La3AuAg3 (Imm2)

The starting structure is a calculated one from the Alexandria database (agm005938972).

How was it computed?
r2SCAN: meta-GGA DFT (our DFT code), gave the structure
HSE06: hybrid DFT (our DFT code), at the r2SCAN geometry
PBEsol: plane-wave DFT (our DFT code), relaxed for itself
MACE-MPA-0: machine-learned potential, relaxed for itself

Computing times, on virtual CPUs of a shared AMD EPYC server
Method | k-points | One run
r2SCAN (our DFT code) | 10×10×10 | 1.8 min on 4 CPUs
r2SCAN (VASP) | 10×10×10 | not given
PBEsol (our DFT code) | 10×10×10 | 1.7 min on 2 CPUs
r2SCAN+SOC (our DFT code) | 10×10×10 | 2.5 min on 6 CPUs
HSE06 (our DFT code) | 10×10×10 | 3 min on 16 CPUs
MACE-MPA-0 | n/a | under 1 s on 1 CPU
One run is the wall time to compute the 7-atom cell from scratch, at fixed geometry with those k-points, plus any analysis of its bands, orbitals and charges, which differs between methods.

HSE06 tends to make a metal's bands too wide and its moments too large, so a GGA is often nearer to measurement. The density of states is a broadened average over interpolated bands, and can be 20% or more from the value at the Fermi level itself.

Where are the atoms?
Orthorhombic, Imm2 (No. 44), with a = 3.898 Å, b = 4.703 Å, c = 20.745 Å
Ag 2a (0, 0, 0.4592), 2a (0, 0, 0.1727), 2b (0, 1/2, 0.2483)
La 2a (0, 0, 0.9966), 2a (0, 0, 0.6286), 2b (1/2, 0, 0.3196)
Au 2b (0, 1/2, 0.3802)

What does the calculation predict?
Formation energy (eV/atom): r2SCAN gives −0.416, PBEsol gives −0.365, MACE-MPA-0 gives −0.405
Volume per atom (Å³): r2SCAN gives 27.16, PBEsol gives 25.56, MACE-MPA-0 gives 27.22
Bulk modulus (GPa): PBEsol gives 54, MACE-MPA-0 gives 48
Density of states at E_F (states/eV per atom): r2SCAN gives 0.86, HSE06 gives 0.68, PBEsol gives 0.90
Shear modulus (GPa): PBEsol gives 18, MACE-MPA-0 gives 12
Debye temperature from elasticity (K): PBEsol gives 162, MACE-MPA-0 gives 137

It has no band gap in r2SCAN. It has none in HSE06 either.

What is known of its stability?
At 0 K, PBEsol finds no imaginary vibration at the zone centre, though MACE-MPA-0 finds it unstable, with imaginary vibration in a supercell of 56 atoms (down to 32i cm⁻¹).